Relaxed structures: PtSeTe

One point defect at a time was put into PtSeTe: Pt-on-Se antisite; Pt interstitial. The perfect cell has 27 atoms. Its lattice was held, and the atoms relaxed.

A neutral Pt-on-Se antisite in PtSeTe (P3m1), 27-atom cell, relaxed in PBEsol (GPAW):
{"group": "R3m", "cell": {"a": 11.739, "c": 14.741}, "sites": [["Pt", "3a", 0, 0, 0.7813], ["Pt", "9b", 0.1095, 0.5548, 0.8881], ["Pt", "9b", 0.111, 0.5555, 0.2201], ["Pt", "9b", 0.1111, 0.2222, 0.8832], ["Se", "3a", 0, 0, 0.1371], ["Se", "3a", 0, 0, 0.4689], ["Se", "18c", 0.002, 0.3337, 0.1365], ["Te", "9b", 0.2089, 0.1045, 0.6526], ["Te", "9b", 0.2167, 0.1084, 0.9741], ["Te", "9b", 0.2218, 0.1109, 0.3133]]}

A neutral Pt interstitial in PtSeTe (P3m1), 27-atom cell, relaxed in PBEsol (GPAW):
{"group": "R3m", "cell": {"a": 11.739, "c": 14.741}, "sites": [["Pt", "3a", 0, 0, 0.0134], ["Pt", "3a", 0, 0, 0.3312], ["Pt", "3a", 0, 0, 0.6497], ["Pt", "3a", 0, 0, 0.8334], ["Pt", "18c", 0.0049, 0.338, 0.9961], ["Se", "9b", 0.2192, 0.1096, 0.2453], ["Se", "9b", 0.2197, 0.4393, 0.585], ["Se", "9b", 0.22, 0.44, 0.242], ["Te", "9b", 0.1031, 0.5515, 0.417], ["Te", "9b", 0.105, 0.5525, 0.7611], ["Te", "9b", 0.1105, 0.221, 0.425]]}
